Crystal record: AuO2 (Fm-3m)

This crystal was derived from AuO2 (Cmcm; itself made from CuO2 by substitution) by relaxing it anew from the fluorite structure.

How was it computed?
Quantum ESPRESSO relaxed the cell in PBE+D3(BJ), with GBRV 1.5 ultrasoft PBE pseudopotentials, cutoffs of 40 Ry for the orbitals and 320 Ry for the density, and Gaussian smearing of 0.1 eV. A copy was also relaxed with LDA (GPAW).

Computing times, on virtual CPUs of a shared server
Method | k-points | One run
PBE+D3(BJ) (Quantum ESPRESSO) | 13×13×13 | 36 s on 1 CPU
LDA (GPAW) | 13×13×13 | not given
r2SCAN (VASP) | 13×13×13 | not given
One run is the wall time to compute the 3-atom cell from scratch, at fixed geometry with those k-points, plus any analysis of its bands, orbitals and charges, which differs between methods.

A machine-learned potential finds that this structure, once disturbed, distorts and gains at least 249 meV per atom. The density of states is a broadened average over interpolated bands, and can be 20% or more from the value at the Fermi level itself. The Fermi velocity is from interpolated bands, which at times puts it 10 to 20% too low.

Where are the atoms?
The crystal is cubic, Fm-3m (No. 225), with a = 5.164 Å. Its sites are Au 4a (0, 0, 0); O 8c (1/4, 1/4, 1/4).

What does the calculation predict?
Formation energy (eV/atom): PBE+D3(BJ) gives 0.495, LDA gives 0.244
Volume per atom (Å³): PBE+D3(BJ) gives 11.48, LDA gives 11.09
Density of states at E_F (states/eV per atom): PBE+D3(BJ) gives 0.84, LDA gives 0.80
Mean Fermi velocity (10⁵ m/s): PBE+D3(BJ) gives 3.2, LDA gives 3.3

It has no band gap in PBE+D3(BJ), and the states at the Fermi level are mainly O p and Au d. In VASP, PBE+D3(BJ) gives a formation energy of 0.454 eV/atom.

What is known of its stability?
In PBE+D3(BJ) another structure, of space group P42/mnm, lies 335 meV/atom lower.